Computed properties of Fe2Pt2PdNi (P4mm)

This crystal was derived from Co2Pt2PdNi (P4mm; itself made from CoPt by substitution) by replacing Co by Fe.

Method
VASP relaxed the cell in PBEsol, with PBE PAW potentials (Fe, Ni, Pd, Pt), a 500 eV cutoff, Gaussian smearing of 0.1 eV. A copy was also relaxed with the machine-learned potential PET-OMat-S.

Computing times, on virtual CPUs of a shared Intel Xeon server
Method | k-points | One run
PBEsol (VASP) | 15×15×4 | not given
r2SCAN (GPAW) | 15×15×4 | 21 min on 8 CPUs
SCAN+rVV10 (VASP) | 15×15×4 | not given
PET-OMat-S | n/a | under 1 s on 1 CPU
PBEsol+DMFT (w2dynamics) | 18×18×4 | not given
One run is the wall time to compute the 6-atom cell from scratch, at fixed geometry with those k-points, plus any analysis of its bands, orbitals and charges, which differs between methods. DMFT's k-points and times are for primitive cells, which can have fewer atoms, and one run covers its bands and all the iterations of its loop.

The anisotropy is the energy with the spins across an axis, as a mean over such directions, less that with them along it. Here that axis is the crystal's main axis of symmetry. It is the spin-orbit part alone, with no dipolar or shape energy, for a perfectly ordered crystal at 0 K, from the magnetic force theorem on a finer k-mesh than the one listed (in the first method, 24×24×6). In tests on 17 metals, PBEsol gave the measured sign for 16, but came within a factor of two for only 10. The spins were started parallel, and another order may lie lower.

Properties
Method | Formation energy (eV/atom) | Spin moment per atom (μB) | Volume per atom (Å³) | Magnetocrystalline anisotropy (positive for an easy axis), in meV/atom
PBEsol | −0.123 | 1.24 | 13.14 | 0.872
PET-OMat-S | −0.148 | n/a | 13.02 | n/a

It has no band gap in PBEsol, and the states at the Fermi level are mainly Ni d and Fe d. Dynamical mean-field theory (PBEsol+DMFT in w2dynamics; U = 6.6 eV and J = 0.82 eV on Fe d; U = 8.5 eV and J = 0.93 eV on Ni d; U = 5.1 eV and J = 0.7 eV on Pd d) describes the paramagnet at 600 K. Such results depend on U and J. The paramagnet is a bad metal, in which d electrons of Fe scatter too strongly to form quasiparticles, so it has no mass enhancement. It has unscreened d moments of up to 2.7 μB.

Stability
At 0 K, PET-OMat-S finds no imaginary vibration at the zone centre.

Structure
data_Fe2Pt2PdNi
_symmetry_space_group_name_H-M 'P4mm'
_symmetry_Int_Tables_number 99
_cell_length_a 2.678
_cell_length_b 2.678
_cell_length_c 10.995
_cell_angle_alpha 90
_cell_angle_beta 90
_cell_angle_gamma 90
loop_
_atom_site_label
_atom_site_fract_x
_atom_site_fract_y
_atom_site_fract_z
Fe1 0 0 0.9975
Fe2 0 0 0.3355
Ni1 0 0 0.667
Pd1 0.5 0.5 0.8314
Pt1 0.5 0.5 0.166
Pt2 0.5 0.5 0.5026